Relaxed structures: HfNbTi2C4

In HfNbTi2C4, a fraction x of the Ti atoms was replaced by Ta. Every composition used one cell of 16 atoms with 4 of these sites, and the atoms and the lattice relaxed.

HfNbTi2C4 (P-1), relaxed in r2SCAN:
{"group": "P-1", "cell": {"a": 3.151, "b": 5.434, "c": 5.459, "alpha": 80.27, "beta": 90.0, "gamma": 73.18}, "sites": [["C", "2i", 0.1297, 0.7405, 0.3716], ["C", "2i", 0.3714, 0.2573, 0.1196], ["Hf", "1f", 0.5, 0, 0.5], ["Nb", "1a", 0, 0, 0], ["Ti", "2i", 0.2493, 0.5013, 0.7516]]}

HfNbTi2C4 (P-1), relaxed in PBEsol:
{"group": "P-1", "cell": {"a": 3.127, "b": 5.393, "c": 5.418, "alpha": 80.27, "beta": 89.99, "gamma": 73.17}, "sites": [["C", "2i", 0.1302, 0.7395, 0.3718], ["C", "2i", 0.371, 0.258, 0.1194], ["Hf", "1f", 0.5, 0, 0.5], ["Nb", "1a", 0, 0, 0], ["Ti", "2i", 0.2492, 0.5017, 0.7515]]}

Hf2Nb2TaTi3C8 (P1), relaxed in PBEsol:
16
Lattice="-5.1904 1.5682 0.0019 0.0009 6.2757 0.0018 0.9512 3.1365 -5.348" pbc="T T T"
Nb -4.22 4.709 -5.34
Nb 0.949 6.27 -5.339
C -0.503 4.707 -4.709
C -0.5 7.841 -4.693
Ti -1.868 6.274 -4.015
Ti -1.866 9.412 -4.017
C -3.247 4.706 -3.363
C -3.242 7.843 -3.358
Hf 0.477 4.711 -2.681
Hf 0.464 7.839 -2.677
C -0.99 3.131 -1.994
C -0.992 6.281 -1.993
Ti -2.371 1.568 -1.329
Ta -2.373 4.706 -1.328
C -3.742 3.127 -0.634
C -3.742 6.286 -0.635

HfNbTaTiC4 (P-1), relaxed in PBEsol:
{"group": "P-1", "cell": {"a": 5.448, "b": 6.291, "c": 6.292, "alpha": 60.08, "beta": 73.19, "gamma": 73.22}, "sites": [["C", "2i", 0.2562, 0.6267, 0.1217], ["C", "2i", 0.2576, 0.1248, 0.1191], ["C", "2i", 0.2581, 0.1224, 0.628], ["C", "2i", 0.259, 0.6208, 0.6273], ["Hf", "1b", 0, 0, 0.5], ["Hf", "1g", 0, 0.5, 0.5], ["Nb", "1a", 0, 0, 0], ["Nb", "1c", 0, 0.5, 0], ["Ta", "2i", 0.4974, 0.2512, 0.2488], ["Ti", "2i", 0.4978, 0.7513, 0.2485]]}

Hf2Nb2Ta3TiC8 (P1), relaxed in PBEsol:
16
Lattice="-5.2359 1.5799 0.0001 -0.0017 6.314 -0.0023 0.9573 3.1587 -5.3867" pbc="T T T"
Nb 0.956 3.153 -5.378
Nb -4.26 7.901 -5.381
C -0.502 4.728 -4.732
C -0.502 7.904 -4.735
Ta -1.889 6.316 -4.05
Ti -1.894 9.473 -4.048
C -3.282 4.732 -3.383
C -3.285 7.901 -3.384
Hf 0.479 1.584 -2.701
Hf 0.465 4.732 -2.699
C -0.996 3.158 -2.016
C -0.989 6.315 -2.012
Ta -2.39 1.579 -1.34
Ta -2.389 4.738 -1.343
C -3.788 3.159 -0.653
C -3.783 6.314 -0.64

HfNbTa2C4 (P-1), relaxed in r2SCAN:
{"group": "P-1", "cell": {"a": 3.185, "b": 5.519, "c": 5.523, "alpha": 80.41, "beta": 73.26, "gamma": 90.0}, "sites": [["C", "2i", 0.1286, 0.3734, 0.7424], ["C", "2i", 0.372, 0.1212, 0.256], ["Hf", "1e", 0.5, 0.5, 0], ["Nb", "1a", 0, 0, 0], ["Ta", "2i", 0.2495, 0.7516, 0.5009]]}

HfNbTa2C4 (P-1), relaxed in PBEsol:
{"group": "P-1", "cell": {"a": 3.166, "b": 5.487, "c": 5.489, "alpha": 99.59, "beta": 106.74, "gamma": 90.01}, "sites": [["C", "2i", 0.1285, 0.373, 0.2573], ["C", "2i", 0.3725, 0.121, 0.745], ["Hf", "1e", 0.5, 0.5, 0], ["Nb", "1a", 0, 0, 0], ["Ta", "2i", 0.2494, 0.7514, 0.4989]]}
